Ca8Rh2Co3 (Pm-3m)

The starting structure is that of Sr8Rh5 (Pm-3m), with the Rh on one of its sites replaced by Co, and Sr replaced by Ca.

Method
VASP relaxed the atoms and the lattice in PBE, with PBE PAW potentials (Ca_pv, Co, Rh_pv), a 520 eV cutoff, Gaussian smearing of 0.1 eV and 4×4×4 k-points along the computed cell's own vectors. The spins are collinear and spin–orbit coupling is left out, so no moment has an orbital part. An atom's moment is the part within a sphere round it, so the atoms' moments needn't add up to the cell's. In a test, a search of spin orders like the one below ended with antiparallel spins for three in four known antiferromagnets, and with parallel ones for seven in eight ferromagnets.

Computing times, on virtual CPUs of a shared Intel Xeon server
Method | k-points | Work | Runs | Total CPU time
PBE (VASP) | 4×4×4 | 1 cell of 13 atoms, relaxed | 7 | 16 h
A total includes any relaxation, mostly from another method's geometry, and further runs for band edges, spin states, other properties or references, whose cells and meshes can differ.

The PBE formation energy is against the pure elements, each relaxed by the same method, and has no fitted corrections. In a test on known compounds, such values lay typically 0.05 eV per atom from measured enthalpies, and over 0.18 in one case of ten.

Structure
The crystal is cubic, Pm-3m (No. 221), with a = 6.864 Å. These and the sites are of the conventional cell, and the computed one has 13 atoms.

Element | Site | Position | Spin moment in PBE (μB)
Ca | 8g | 0.2508, 0.2508, 0.2508 | 0.00
Co | 3c | 0, 1/2, 1/2 | 0.00
Rh | 1a | 0, 0, 0 | 0.00
Rh | 1b | 1/2, 1/2, 1/2 | 0.00

Results
Net spin moment of the 13-atom cell: PBE gives 0.00 μB
Formation energy: PBE gives 0.160 eV/atom
Volume: PBE gives 24.88 Å³ per atom

In PBE the state given has no atom with a moment of 0.1 μB or more, and no gap or one of under 0.1 eV. Its spins started with sizes of 2.5 μB on Co. The crystal was first relaxed from a start with parallel spins, and two other patterns of signs were then tried at that geometry. The first state is the one given. The nearest other had antiparallel spins that cancel, and lay within 1 meV per atom of Co of it, above or below. So small a difference leaves the true order open. The relaxation kept the symmetry of the atoms and their starting spins. Any distortions of under 0.02 Å were then averaged out.

As the formation energy is positive, the crystal is unstable against its elements in this method.